Trigonal Ta3V3GaGe from first principles

The starting structure is that of V6AlGe (Pm-3), with Al replaced by Ga and half of the V replaced by Ta in one ordered arrangement.

How was it computed?
The geometry is from PBEsol (VASP, 500 eV cutoff) under symmetry constraints. Values from the machine-learned potential PET-MAD-S 1.6 follow a separate relaxation.

Computing times, on virtual CPUs of a shared server
Method | k-points | One run
PBEsol (VASP) | 7×7×7 | 2.3 min on 2 CPUs
r2SCAN (VASP) | 7×7×7 | 3.5 min on 4 CPUs
PET-MAD-S 1.6 | n/a | under 1 s on 1 CPU
One run is the wall time to compute the 8-atom cell from scratch, at fixed geometry with those k-points, plus any analysis of its bands, orbitals and charges, which differs between methods.

The density of states is a broadened average over interpolated bands, and can be 20% or more from the value at the Fermi level itself.

What does the calculation predict?
Formation energy (eV/atom): PBEsol gives −0.193, PET-MAD-S 1.6 gives −0.234
Volume per atom (Å³): PBEsol gives 15.04, PET-MAD-S 1.6 gives 15.29
Bulk modulus (GPa): PET-MAD-S 1.6 gives 164
Density of states at E_F (states/eV per atom): PBEsol gives 1.50

It has no band gap in PBEsol, and the states at the Fermi level are mainly V d and Ta d.

What is known of its stability?
At 0 K, PET-MAD-S 1.6 finds no imaginary vibration in a supercell of 64 atoms.

Where are the atoms?
The crystal is trigonal (R3). Its primitive cell in JSON:
{"lattice_angstrom": [[0.0, -2.8177, 4.0543], [-3.5111, -2.8177, -2.0271], [3.5111, -2.8177, -2.0271]], "species": ["V", "V", "V", "Ga", "Ge", "Ta", "Ta", "Ta"], "fractional": [[0.9914, 0.2483, 0.511], [0.511, 0.9914, 0.2483], [0.2483, 0.511, 0.9914], [0.4919, 0.4919, 0.4919], [0.0079, 0.0079, 0.0079], [0.0014, 0.7506, 0.4977], [0.4977, 0.0014, 0.7506], [0.7506, 0.4977, 0.0014]]}